Relaxed structures: BaNiSn2

In BaNiSn2, every Sn atom was replaced by Ge or Pb. Each began in the structure of BaNiSn2, and the atoms and the lattice relaxed within its symmetry.

BaNiSn2 (Cmcm), relaxed in LDA (VASP):
{"group": "Cmcm", "cell": {"a": 4.695, "b": 18.241, "c": 4.601}, "sites": [["Ba", "4c", 0, 0.1089, 0.25], ["Ni", "4c", 0, 0.3147, 0.25], ["Sn", "4c", 0, 0.251, 0.75], ["Sn", "4c", 0, 0.4516, 0.25]]}

BaNiSn2 (Cmcm), relaxed in r2SCAN (our DFT code):
{"group": "Cmcm", "cell": {"a": 4.821, "b": 18.677, "c": 4.663}, "sites": [["Ba", "4c", 0, 0.1086, 0.75], ["Ni", "4c", 0, 0.315, 0.75], ["Sn", "4c", 0, 0.2514, 0.25], ["Sn", "4c", 0, 0.4524, 0.75]]}

BaNiSn2 (Cmcm), relaxed in HSE06 (our DFT code):
{"group": "Cmcm", "cell": {"a": 4.79, "b": 18.661, "c": 4.653}, "sites": [["Ba", "4c", 0, 0.1087, 0.75], ["Ni", "4c", 0, 0.3141, 0.75], ["Sn", "4c", 0, 0.2511, 0.25], ["Sn", "4c", 0, 0.4528, 0.75]]}

BaNiSn2 (Cmcm), relaxed in HISS (our DFT code):
{"group": "Cmcm", "cell": {"a": 4.77, "b": 18.639, "c": 4.629}, "sites": [["Ba", "4c", 0, 0.109, 0.75], ["Ni", "4c", 0, 0.3139, 0.75], ["Sn", "4c", 0, 0.2511, 0.25], ["Sn", "4c", 0, 0.4532, 0.75]]}

BaNiGe2 (Cmcm), relaxed in PBEsol (our DFT code):
{"group": "Cmcm", "cell": {"a": 4.554, "b": 17.304, "c": 4.262}, "sites": [["Ba", "4c", 0, 0.1083, 0.75], ["Ge", "4c", 0, 0.252, 0.25], ["Ge", "4c", 0, 0.4563, 0.75], ["Ni", "4c", 0, 0.3166, 0.75]]}

BaNiGe2 (Cmcm), relaxed in HISS (our DFT code):
{"group": "Cmcm", "cell": {"a": 4.549, "b": 17.737, "c": 4.242}, "sites": [["Ba", "4c", 0, 0.1094, 0.25], ["Ge", "4c", 0, 0.2518, 0.75], ["Ge", "4c", 0, 0.4586, 0.25], ["Ni", "4c", 0, 0.3136, 0.25]]}

BaNiGe2 (Cmcm), relaxed in LDA (SIESTA):
{"group": "Cmcm", "cell": {"a": 4.506, "b": 17.132, "c": 4.247}, "sites": [["Ba", "4c", 0, 0.1087, 0.75], ["Ge", "4c", 0, 0.2514, 0.25], ["Ge", "4c", 0, 0.4558, 0.75], ["Ni", "4c", 0, 0.3163, 0.75]]}

BaNiPb2 (Cmcm), relaxed in LDA (VASP):
{"group": "Cmcm", "cell": {"a": 4.816, "b": 18.458, "c": 4.759}, "sites": [["Ba", "4c", 0, 0.1089, 0.25], ["Ni", "4c", 0, 0.3131, 0.25], ["Pb", "4c", 0, 0.2516, 0.75], ["Pb", "4c", 0, 0.4496, 0.25]]}

BaNiPb2 (Cmcm), relaxed in HSE06 (our DFT code):
{"group": "Cmcm", "cell": {"a": 4.942, "b": 18.854, "c": 4.831}, "sites": [["Ba", "4c", 0, 0.1082, 0.75], ["Ni", "4c", 0, 0.3122, 0.75], ["Pb", "4c", 0, 0.2516, 0.25], ["Pb", "4c", 0, 0.4504, 0.75]]}

BaNiPb2 (Cmcm), relaxed in HISS (our DFT code):
{"group": "Cmcm", "cell": {"a": 4.925, "b": 18.806, "c": 4.806}, "sites": [["Ba", "4c", 0, 0.1083, 0.75], ["Ni", "4c", 0, 0.3121, 0.75], ["Pb", "4c", 0, 0.2517, 0.25], ["Pb", "4c", 0, 0.4506, 0.75]]}

BaNiGe2 (Cmcm), held on the lattice of BaNiSn2, relaxed in PBEsol (our DFT code):
{"group": "Cmcm", "cell": {"a": 4.735, "b": 18.456, "c": 4.631}, "sites": [["Ba", "4c", 0, 0.111, 0.75], ["Ge", "4c", 0, 0.2526, 0.25], ["Ge", "4c", 0, 0.4556, 0.75], ["Ni", "4c", 0, 0.3116, 0.75]]}

BaNiGe2 (Cmcm), held on the lattice of BaNiSn2, relaxed in r2SCAN (our DFT code):
{"group": "Cmcm", "cell": {"a": 4.821, "b": 18.676, "c": 4.663}, "sites": [["Ba", "4c", 0, 0.1105, 0.75], ["Ge", "4c", 0, 0.2533, 0.25], ["Ge", "4c", 0, 0.4579, 0.75], ["Ni", "4c", 0, 0.3076, 0.75]]}

BaNiGe2 (Cmcm), held on the lattice of BaNiSn2, relaxed in HISS (our DFT code):
{"group": "Cmcm", "cell": {"a": 4.77, "b": 18.638, "c": 4.63}, "sites": [["Ba", "4c", 0, 0.1115, 0.25], ["Ge", "4c", 0, 0.2524, 0.75], ["Ge", "4c", 0, 0.4616, 0.25], ["Ni", "4c", 0, 0.2995, 0.25]]}

BaNiGe2 (Cmcm), held on the lattice of BaNiSn2, relaxed in LDA (SIESTA):
{"group": "Cmcm", "cell": {"a": 4.686, "b": 18.258, "c": 4.599}, "sites": [["Ba", "4c", 0, 0.1114, 0.75], ["Ge", "4c", 0, 0.252, 0.25], ["Ge", "4c", 0, 0.4532, 0.75], ["Ni", "4c", 0, 0.3123, 0.75]]}
